BaCa3Se4 (I4/mmm)

BaCa3Se4 was derived from BaCa3Se4 (P4/mmm) by rearranging the Ca and Ba atoms into a pattern of space group I4/mmm.

How was it computed?
Structure relaxed by HSE06 in the program VASP. Relaxed separately: r2SCAN (VASP) and the machine-learned potential PET-OMAD-S.

Computing times, on virtual CPUs of a shared Intel Xeon server
Method | k-points | One run
HSE06 (VASP) | 3×3×3 | 15 min on 16 CPUs
r2SCAN (VASP) | 4×4×4 | 3.6 min on 6 CPUs
PET-OMAD-S | n/a | under 1 s on 1 CPU
One run is the wall time to compute the 16-atom cell from scratch, at fixed geometry with those k-points, plus any analysis of its bands, orbitals and charges, which differs between methods. Semilocal runs correct the energies, forces and stresses of HSE06 (VASP) for a coarse k-mesh, and a single run's time leaves them out.

The HSE06 k-mesh is coarse, which can put its gap about 0.05 eV off.

Where are the atoms?
The crystal is tetragonal (I4/mmm). Its primitive cell in fractional coordinates:
a, b, c = 6.175, 6.175, 12.98 Å; α, β, γ = 103.76°, 103.76°, 90°
Ca 0.25 0.25 0.5
Ca 0.75 0.75 0.5
Ca 0.1282 0.6282 0.2563
Ca 0.3718 0.8718 0.7437
Ca 0 0 0
Ca 0.5 0.5 0
Ba 0.6217 0.1217 0.2434
Ba 0.8783 0.3783 0.7565
Se 0.0088 0.5088 0.0176
Se 0.4912 0.9912 0.9824
Se 0.25 0.75 0.5
Se 0.75 0.25 0.5
Se 0.1255 0.1255 0.251
Se 0.6255 0.6255 0.251
Se 0.3745 0.3745 0.749
Se 0.8745 0.8745 0.749

What does the calculation predict?
Band gap (eV): HSE06 gives 2.92, r2SCAN gives 2.40
Formation energy (eV/atom): HSE06 gives −2.162, r2SCAN gives −2.257, PET-OMAD-S gives −1.970
Volume per atom (Å³): HSE06 gives 29.13, r2SCAN gives 29.20, PET-OMAD-S gives 28.20
Bulk modulus (GPa): PET-OMAD-S gives 47
Harmonic-mean electron mass (m_e): r2SCAN gives 0.423
Harmonic-mean hole mass (m_e): r2SCAN gives 0.48

In HSE06 the gap is direct in this ordered cell; the valence edge is mainly Se p; the conduction edge is mainly Ca d.

What is known of its stability?
At 0 K, PET-OMAD-S finds no imaginary vibration in a supercell of 64 atoms. In HSE06 another ordering, of space group Imma, lies 9 meV/atom lower.